Crystal record: Tb3Co4P4 (Pmmm)

The starting structure is that of Eu3Pd4As4 (Pmmm), with Eu replaced by Tb, Pd replaced by Co, and As replaced by P.

Method
VASP relaxed the atoms and the lattice in PBE, with PBE PAW potentials (P, Co, Tb_3), a 520 eV cutoff, Gaussian smearing of 0.1 eV and 7×7×2 k-points along the computed cell's own vectors. The spins are collinear and spin–orbit coupling is left out, so no moment has an orbital part. An atom's moment is the part within a sphere round it, so the atoms' moments needn't add up to the cell's.

Computing times, on virtual CPUs of a shared server
Method | k-points | Work | Runs | Total CPU time
PBE (VASP) | 7×7×2 | 1 cell of 11 atoms, relaxed | 6 | 3.3 h
A total includes any relaxation, mostly from another method's geometry, and further runs for band edges, spin states, other properties or references, whose cells and meshes can differ.

The 4f electrons of Tb are frozen in the core, as in Tb³⁺, so no computed moment includes theirs. By Hund's rules the free ion has 9 μB, from spin and orbit together, and a crystal's field can lower that. The PBE formation energy is against the pure elements, each relaxed by the same method, and has no fitted corrections. In a test on known compounds, such values lay typically 0.05 eV per atom from measured enthalpies, and over 0.18 in one case of ten. It doesn't show whether the crystal is stable against other compounds.

Results
Property | Method and value
Net spin moment of the 11-atom cell, without the 4f electrons of Tb | PBE gives 0.00 μB
Formation energy | PBE gives −1.054 eV/atom
Volume | PBE gives 15.47 Å³ per atom

In PBE the state given has no atom with a moment of 0.1 μB or more, and no gap or one of under 0.1 eV. Its spins started with sizes of 2.5 μB on Co. The crystal was first relaxed from a start with parallel spins, and two other patterns of signs were then tried at that geometry. Both ended with much the same moments as the first. An order that wasn't tried may lie lower. The relaxation kept the symmetry of the atoms and their starting spins. Any distortions of under 0.02 Å were then averaged out.

Structure
The crystal is orthorhombic (Pmmm). Its 11-atom cell in POSCAR format:
Tb3Co4P4
1.0
3.8245 0 0
0 3.8614 0
0 0 11.5192
P Co Tb
4 4 3
Direct
0 0 0.3826
0 0.5 0.1054
0 0 0.6174
0 0.5 0.8946
0 0 0.8096
0 0 0.1904
0.5 0 0.5
0 0.5 0.5
0.5 0.5 0.2976
0.5 0.5 0.7024
0.5 0 0

Spin moments in μB, without the 4f electrons of Tb, in the same order of atoms:
PBE: 0.00 0.00 0.00 0.00 0.00 0.00 0.00 0.00 0.00 0.00 0.00